Relaxed structures: WMoTe4

Biaxial strain was applied to a sheet of WMoTe4 in its plane. Positive strain is tensile. Only the atoms relaxed in the strained cells.

A sheet of WMoTe4, relaxed in PBEsol (Quantum ESPRESSO):
6
Lattice="6.0709 0 0 0 3.5051 0 0 0 16.609" pbc="T T F"
Te 4.052 0 6.493
Te 1.007 1.753 6.493
Mo 0.003 0 8.305
W 3.032 1.753 8.305
Te 4.052 0 10.116
Te 1.007 1.753 10.116

A sheet of WMoTe4, +0.5% biaxial strain in its plane, relaxed in PBEsol (Quantum ESPRESSO):
6
Lattice="6.1011 0 0 0 3.5227 0 0 0 16.609" pbc="T T F"
Te 4.072 0 6.5
Te 1.013 1.761 6.5
Mo 0.003 0 8.305
W 3.047 1.761 8.305
Te 4.072 0 10.109
Te 1.013 1.761 10.109

A sheet of WMoTe4, +1% biaxial strain in its plane, relaxed in PBEsol (Quantum ESPRESSO):
6
Lattice="6.1314 0 0 0 3.5403 0 0 0 16.609" pbc="T T F"
Te 4.092 0 6.507
Te 1.018 1.77 6.507
Mo 0.003 0 8.305
W 3.062 1.77 8.305
Te 4.092 0 10.102
Te 1.018 1.77 10.102

A sheet of WMoTe4, +2% biaxial strain in its plane, relaxed in PBEsol (Quantum ESPRESSO):
6
Lattice="6.1921 0 0 0 3.5753 0 0 0 16.609" pbc="T T F"
Te 4.131 0 6.521
Te 1.029 1.788 6.521
Mo 0.003 0 8.305
W 3.093 1.788 8.305
Te 4.131 0 10.088
Te 1.029 1.788 10.088
